Relaxed structures: Cs2NiBrCl5

The amount of I in Cs2NiBrCl5 was varied, by putting it in place of one Cl atom (site 1 of 2) in cells of 36 and 9 atoms. In each cell the atoms and the lattice relaxed.

Cs2NiBrCl5 (I4mm), relaxed in LDA (GPAW):
{"group": "I4mm", "cell": {"a": 7.061, "c": 9.464}, "sites": [["Br", "2a", 0, 0, 0.5013], ["Cl", "2a", 0, 0, 0.9852], ["Cl", "8c", 0.2204, 0.2204, 0.7502], ["Cs", "4b", 0, 0.5, 0.0004], ["Ni", "2a", 0, 0, 0.7509]]}

Cs2NiBrCl5 (I4mm), relaxed in LAK (VASP):
{"group": "I4mm", "cell": {"a": 7.389, "c": 9.859}, "sites": [["Br", "2a", 0, 0, 0.5043], ["Cl", "2a", 0, 0, 0.9835], ["Cl", "8c", 0.2165, 0.2165, 0.75], ["Cs", "4b", 0, 0.5, 0.4996], ["Ni", "2a", 0, 0, 0.7519]]}

I substituting for Cl (site 1 of 2) in Cs2NiBrCl5 (I4mm), 5% I, relaxed in r2SCAN (VASP):
{"group": "I4mm", "cell": {"a": 10.543, "c": 19.824}, "sites": [["Br", "2a", 0, 0, 0.2481], ["Br", "2a", 0, 0, 0.7474], ["Br", "4b", 0, 0.5, 0.496], ["Cl", "2a", 0, 0, 0.0132], ["Cl", "4b", 0, 0.5, 0.2611], ["Cl", "8d", 0, 0.2115, 0.6226], ["Cl", "8d", 0, 0.2121, 0.1277], ["Cl", "8d", 0, 0.2874, 0.3759], ["Cl", "8d", 0, 0.2878, 0.8747], ["Cs", "8c", 0.2413, 0.2413, 0.0003], ["Cs", "8c", 0.2485, 0.2485, 0.7507], ["I", "2a", 0, 0, 0.4915], ["Ni", "2a", 0, 0, 0.1273], ["Ni", "2a", 0, 0, 0.6236], ["Ni", "4b", 0, 0.5, 0.3746]]}

I substituting for Cl (site 1 of 2) in Cs2NiBrCl5 (I4mm), 5% I, relaxed in PBEsol (VASP):
{"group": "I4mm", "cell": {"a": 10.397, "c": 19.46}, "sites": [["Br", "2a", 0, 0, 0.2492], ["Br", "2a", 0, 0, 0.7468], ["Br", "4b", 0, 0.5, 0.4977], ["Cl", "2a", 0, 0, 0.0121], ["Cl", "4b", 0, 0.5, 0.2608], ["Cl", "8d", 0, 0.2127, 0.6211], ["Cl", "8d", 0, 0.2133, 0.1278], ["Cl", "8d", 0, 0.2856, 0.3771], ["Cl", "8d", 0, 0.2866, 0.875], ["Cs", "8c", 0.2412, 0.2412, 0.0002], ["Cs", "8c", 0.2487, 0.2487, 0.7508], ["I", "2a", 0, 0, 0.489], ["Ni", "2a", 0, 0, 0.1273], ["Ni", "2a", 0, 0, 0.6222], ["Ni", "4b", 0, 0.5, 0.3753]]}

I substituting for Cl (site 1 of 2) in Cs2NiBrCl5 (I4mm), 20% I, relaxed in r2SCAN (VASP):
9
Lattice="-4.0091 4.0091 4.3809 4.0091 -4.0091 4.3809 4.0091 4.0091 -4.3809" pbc="T T T"
I 0 0 0.71
Cl 2.466 2.466 2.212
Br 0 0 3.392
Cs 4.009 0 4.372
Cs 0 4.009 4.372
Cl 1.543 -1.543 6.593
Cl -1.543 1.543 6.593
Cl 1.543 1.543 6.593
Ni 0 0 6.684

I substituting for Cl (site 1 of 2) in Cs2NiBrCl5 (I4mm), 20% I, relaxed in PBEsol (VASP):
9
Lattice="-3.9325 3.9325 4.3046 3.9325 -3.9325 4.3046 3.9325 3.9325 -4.3046" pbc="T T T"
I 0 0 0.693
Cl 2.402 2.402 2.169
Br 0 0 3.376
Cs 3.933 0 4.295
Cs 0 3.933 4.295
Cl 1.531 -1.531 6.474
Ni 0 0 6.549
Cl -1.531 1.531 6.474
Cl 1.531 1.531 6.474

I substituting for Cl (site 1 of 2) in Cs2NiBrCl5 (I4mm), 20% I, relaxed in LDA (GPAW):
9
Lattice="-3.8315 3.8315 4.1631 3.8315 -3.8315 4.1631 3.8315 3.8315 -4.1631" pbc="T T T"
I 0 0 0.697
Cl 2.311 2.311 2.077
Br 0 0 3.395
Cs 3.832 0 4.14
Cs 0 3.832 4.14
Cl 1.52 -1.52 6.24
Cl -1.52 1.52 6.24
Cl 1.52 1.52 6.24
Ni 0 0 6.29

I substituting for Cl (site 1 of 2) in Cs2NiBrCl5 (I4mm), 20% I, relaxed in LAK (VASP):
9
Lattice="-4.0147 4.0147 4.4156 4.0147 -4.0147 4.4156 4.0147 4.0147 -4.4156" pbc="T T T"
I 0 0 0.799
Cl 2.451 2.451 2.215
Br 0 0 3.445
Cs 4.015 0 4.404
Cs 0 4.015 4.404
Cl 1.564 -1.564 6.631
Cl -1.564 1.564 6.631
Cl 1.564 1.564 6.631
Ni 0 0 6.691
